Cubic TaMoAgAl from first principles

TaMoAgAl was derived from TaMoRuAl (F-43m; itself made from TaRu2Al by substitution) by replacing Ru by Ag.

Our DFT code relaxed the cell in PBEsol, with our DFT code's soft PAW datasets, plane waves to 420 eV, Gaussian smearing of 0.1 eV. A copy was also relaxed with the machine-learned potential PET-OMat-S.

Computing times, on virtual CPUs of a shared Intel Xeon (Granite Rapids) server
Method | k-points | One run
PBEsol (our DFT code) | 11×11×11 | 32 s on 1 CPU
r2SCAN (our DFT code) | 11×11×11 | 27 s on 1 CPU
PET-OMat-S | n/a | under 1 s on 1 CPU
One run is the wall time to compute the 4-atom cell from scratch, at fixed geometry with those k-points, plus any analysis of its bands, orbitals and charges, which differs between methods.

The plasma energy is the unscreened one, from the bands' slopes on the Fermi surface, which was sampled on a fine grid of its own, and not on the k-mesh. It is not the plasmon's energy, which is shifted by transitions between bands. Among metals that have been measured, Drude fits to optical data mostly come within 10% of such values for simple and noble metals. They are up to about 40% lower for transition metals and their compounds, and lower still for strongly correlated ones. Spin-orbit coupling can matter with Ta: in tests on metals with 5d elements, it lowered the plasma energy by 5% typically and 17% at most. The resistivity is only the part that phonons cause in a perfect, ordered crystal, by the Boltzmann equation with harmonic phonons and no thermal expansion. ABINIT's is scaled to our DFT code's plasma energy. In tests, half of 39 compounds measured 1.2 to 2 times PBEsol's, in part from their defects. A third measured more, carbides often several times as much, and a few somewhat less. Spin-orbit coupling is left out, and can matter with Ta: in tests with Ta, W, Re, Ir and Pt, leaving it out put the resistivity 4 to 36% low.

Formation energy (eV/atom): PBEsol gives 0.163, PET-OMat-S gives 0.180
Volume per atom (Å³): PBEsol gives 16.09, PET-OMat-S gives 16.64
Resistivity from phonons at 300 K (mean over directions), in μΩ cm: PBEsol gives 21.1
Drude plasma energy (mean over directions), in eV: PBEsol gives 4.62

It has no band gap in PBEsol, and the states at the Fermi level are mainly Ta d and Mo d. In ABINIT, PBEsol gives a resistivity from phonons at 300 K (mean over directions) of 22.9 μΩ cm.

At 0 K, PBEsol finds no imaginary vibration in a supercell of 108 atoms. In PBEsol it is unstable against its elements.

data_TaMoAgAl
_symmetry_space_group_name_H-M 'F-43m'
_symmetry_Int_Tables_number 216
_cell_length_a 6.362
_cell_length_b 6.362
_cell_length_c 6.362
_cell_angle_alpha 90
_cell_angle_beta 90
_cell_angle_gamma 90
loop_
_atom_site_label
_atom_site_fract_x
_atom_site_fract_y
_atom_site_fract_z
Al1 0 0 0.5
Mo1 0.25 0.25 0.75
Ag1 0.25 0.25 0.25
Ta1 0 0 0